Relaxed structures: AuBiSe2

Hydrostatic pressure was applied to AuBiSe2. The atoms and the lattice relaxed at each pressure.

AuBiSe2 (P3m1), unstable to distortion according to a learned potential, relaxed in PBE (SIESTA):
{"group": "P3m1", "cell": {"a": 4.507, "c": 7.217}, "sites": [["Au", "1a", 0, 0, 0.3862], ["Bi", "1c", "2/3", "1/3", 0.0487], ["Se", "1a", 0, 0, 0.8587], ["Se", "1c", "2/3", "1/3", 0.4464]]}

AuBiSe2 (P3m1), at 2 GPa, relaxed in PBEsol (VASP):
{"group": "P3m1", "cell": {"a": 4.24, "c": 6.913}, "sites": [["Au", "1a", 0, 0, 0.3814], ["Bi", "1c", "2/3", "1/3", 0.0514], ["Se", "1a", 0, 0, 0.8388], ["Se", "1c", "2/3", "1/3", 0.4683]]}

AuBiSe2 (P3m1), at 2 GPa, relaxed in PBE (SIESTA):
{"group": "P3m1", "cell": {"a": 4.399, "c": 6.998}, "sites": [["Au", "1a", 0, 0, 0.371], ["Bi", "1c", "2/3", "1/3", 0.0537], ["Se", "1a", 0, 0, 0.8487], ["Se", "1c", "2/3", "1/3", 0.4666]]}

AuBiSe2 (P3m1), at 4 GPa, relaxed in PBEsol (VASP):
{"group": "P3m1", "cell": {"a": 4.154, "c": 6.834}, "sites": [["Au", "1a", 0, 0, 0.3673], ["Bi", "1c", "2/3", "1/3", 0.0571], ["Se", "1a", 0, 0, 0.8334], ["Se", "1c", "2/3", "1/3", 0.4823]]}

AuBiSe2 (P3m1), at 4 GPa, relaxed in PBE (SIESTA):
{"group": "P3m1", "cell": {"a": 4.316, "c": 6.892}, "sites": [["Au", "1a", 0, 0, 0.3617], ["Bi", "1c", "2/3", "1/3", 0.0571], ["Se", "1a", 0, 0, 0.8422], ["Se", "1c", "2/3", "1/3", 0.479]]}

AuBiSe2 (P3m1), at 8 GPa, relaxed in PBEsol (VASP) (doubtful):
{"group": "P3m1", "cell": {"a": 3.67, "c": 7.424}, "sites": [["Au", "1a", 0, 0, 0.3314], ["Bi", "1c", "2/3", "1/3", 0.0674], ["Se", "1a", 0, 0, 0.8052], ["Se", "1c", "2/3", "1/3", 0.536]]}

AuBiSe2 (P3m1), at 8 GPa, relaxed in PBE (SIESTA):
{"group": "P3m1", "cell": {"a": 3.773, "c": 7.578}, "sites": [["Au", "1a", 0, 0, 0.331], ["Bi", "1c", "2/3", "1/3", 0.0658], ["Se", "1a", 0, 0, 0.811], ["Se", "1c", "2/3", "1/3", 0.5323]]}
